Relaxed structures: La2O3

Biaxial strain was applied to La2O3 in the (10-10) plane. Positive strain is tensile. The atoms and the rest of the lattice relaxed, so that the only stress is the imposed one.

La2O3 (P-3m1), relaxed in LDA (VASP):
{"group": "P-3m1", "cell": {"a": 3.885, "c": 5.95}, "sites": [["La", "2d", "1/3", "2/3", 0.2439], ["O", "1a", 0, 0, 0], ["O", "2d", "1/3", "2/3", 0.6466]]}

La2O3 (P-3m1), -2.4% biaxial strain in the (10-10) plane, relaxed in LDA (VASP):
{"group": "C2/m", "cell": {"a": 6.92, "b": 3.792, "c": 5.805, "beta": 91.04}, "sites": [["La", "4i", 0.1598, 0.5, 0.2416], ["O", "2a", 0, 0, 0], ["O", "4i", 0.1641, 0.5, 0.6497]]}

La2O3 (P-3m1), -1.2% biaxial strain in the (10-10) plane, relaxed in LDA (VASP):
{"group": "C2/m", "cell": {"a": 6.822, "b": 3.838, "c": 5.877, "beta": 90.55}, "sites": [["La", "4i", 0.1631, 0.5, 0.2427], ["O", "2a", 0, 0, 0], ["O", "4i", 0.1654, 0.5, 0.6481]]}

La2O3 (P-3m1), +1.2% biaxial strain in the (10-10) plane, relaxed in LDA (VASP):
{"group": "C2/m", "cell": {"a": 6.642, "b": 3.931, "c": 6.021, "beta": 90.59}, "sites": [["La", "4i", 0.1704, 0.5, 0.7548], ["O", "2a", 0, 0, 0], ["O", "4i", 0.168, 0.5, 0.3546]]}

La2O3 (P-3m1), +2.4% biaxial strain in the (10-10) plane, relaxed in LDA (VASP):
{"group": "C2/m", "cell": {"a": 6.562, "b": 3.978, "c": 6.093, "beta": 91.22}, "sites": [["La", "4i", 0.1743, 0.5, 0.7534], ["O", "2a", 0, 0, 0], ["O", "4i", 0.1693, 0.5, 0.3557]]}

La2O3 (P-3m1), +2.4% biaxial strain in the (10-10) plane, other dimensions held, relaxed in LDA (VASP):
{"group": "C2/m", "cell": {"a": 6.729, "b": 3.978, "c": 6.092, "beta": 90.0}, "sites": [["La", "4i", 0.1696, 0.5, 0.2475], ["O", "2a", 0, 0, 0], ["O", "4i", 0.1677, 0.5, 0.6449]]}
